BaB2F8 (P-3m1)

BaB2F8 was built from SrB2F8 (P-3m1) by replacing Sr by Ba.

r2SCAN+rVV10: meta-GGA DFT (VASP), gave the structure
HSE06: hybrid DFT (VASP), at the r2SCAN+rVV10 geometry
rev-vdW-DF2: plane-wave DFT (VASP), relaxed for itself
MN15-L: meta-GGA DFT (VASP), at the r2SCAN+rVV10 geometry

Computing times, on virtual CPUs of a shared Intel Xeon server
Method | k-points | One run
r2SCAN+rVV10 (VASP) | 5×5×6 | 5 min on 2 CPUs
rev-vdW-DF2 (VASP) | 5×5×6 | 3.4 min on 8 CPUs
MN15-L (VASP) | 5×5×6 | 35 min on 2 CPUs
DD-r2SCANH (VASP) | 3×3×3 | 5.5 min on 4 CPUs
HSE06 (VASP) | 3×3×3 | 4.8 min on 4 CPUs
HSE06+BSE (VASP) | 4×4×4 | 8.4 min on 16 CPUs
One run is the wall time to compute the 11-atom cell from scratch, at fixed geometry with those k-points, plus any analysis of its bands, orbitals and charges, which differs between methods. One run of DD-r2SCANH (VASP) leaves out the run for its permittivity. The time of a method with +BSE in its name includes its semilocal bands and screening, but not the run whose gap it borrows.

A machine-learned potential finds that this structure, once disturbed, distorts and gains at least 30 meV per atom. MN15-L is a nonseparable meta-GGA of the Minnesota family, fitted mostly to molecules. MN15-L typically makes a semiconductor's gap 0.5 eV too narrow.

Property | Method and value
Band gap (eV) | r2SCAN+rVV10 gives 8.38, HSE06 gives 10.01, rev-vdW-DF2 gives 7.58, MN15-L gives 7.51
Formation energy (eV/atom) | r2SCAN+rVV10 gives −3.464, rev-vdW-DF2 gives −3.286
Volume per atom (Å³) | r2SCAN+rVV10 gives 13.31, rev-vdW-DF2 gives 13.87
Harmonic-mean electron mass (m_e) | r2SCAN+rVV10 gives 0.929

In r2SCAN+rVV10 the gap is indirect; the valence edge is mainly F p. The hybrid DD-r2SCANH in the program VASP disagrees on the band gap, giving 13.95 eV. Excitons were added by the Bethe-Salpeter equation (HSE06+BSE, in VASP), on PBEsol bands moved rigidly to the gap of HSE06. In tests, such excitons' binding energies lay up to 35% above those of published calculations. The ions are held still. In a polar crystal their screening weakens the real binding, at times severalfold if it is well under 1 eV. The equation's k-mesh and limited bands can put its refractive index 5% off, or 10% near the absorption edge. HSE06's gap is often 1 to 3 eV too narrow in a wide-gap crystal, and about 1 eV in a thin film, which puts the excitons too low by as much, and an index up to 15% too high. In HSE06+BSE, the lowest direct exciton's binding energy is 1.72 eV, the lowest bright exciton's energy is 8.55 eV and the mean refractive index at 589 nm is 1.43. The binding energy counts from the smallest direct gap, and that exciton is dark or weak.

Trigonal, P-3m1 (No. 164), with a = 5.994 Å, c = 4.703 Å
B 2d (1/3, 2/3, 0.418)
F 2d (2/3, 1/3, 0.287), 6i (0.2060, 0.4121, 0.312)
Ba 1a (0, 0, 0)

Ba has 6 F at 2.59 Å; B has 4 F at 1.38 to 1.41 Å.